Orthorhombic LiSb2 from first principles

The starting structure is that of CaSb2 (P2_1/m), with Ca replaced by Li.

How was it computed?
Structure relaxed by PBEsol in the program VASP. Relaxed separately: the machine-learned potential PET-OMat-S.

Computing times, on virtual CPUs of a shared server
Method | k-points | One run
PBEsol (VASP) | 8×8×8 | 1.9 min on 1 CPU
r2SCAN+D3(BJ) (VASP) | 8×8×8 | 4 min on 1 CPU
PET-OMat-S | n/a | under 1 s on 1 CPU
One run is the wall time to compute the 6-atom cell from scratch, at fixed geometry with those k-points, plus any analysis of its bands, orbitals and charges, which differs between methods.

A machine-learned potential finds that this structure, once disturbed, distorts and gains at least 17 meV per atom. The density of states is a broadened average over interpolated bands, and can be 20% or more from the value at the Fermi level itself.

Where are the atoms?
The crystal is orthorhombic (Cmcm). Its primitive cell in extended XYZ format, in Å:
6
Lattice="0 0 4.0628 -4.1736 0 0 0 -8.3426 -2.0314" pbc="T T T"
Li -1.043 -2.956 1.016
Li -3.13 -5.386 1.016
Sb -1.043 -0.514 3.047
Sb -3.13 -7.829 -1.016
Sb -1.043 -5.251 -1.016
Sb -3.13 -3.092 3.047

What is known of its stability?
At 0 K, local-orbital PBEsol in the program CP2K finds it unstable, with imaginary vibration at the zone centre (down to 25i cm⁻¹).

What does the calculation predict?
Method | Formation energy (eV/atom) | Volume per atom (Å³) | Density of states at E_F (states/eV per atom) | Highest phonon at Γ (cm⁻¹)
PBEsol | −0.211 | 23.58 | 0.36 | n/a
PET-OMat-S | −0.180 | 24.70 | n/a | 290

It has no band gap in PBEsol, and the states at the Fermi level are mainly Sb p.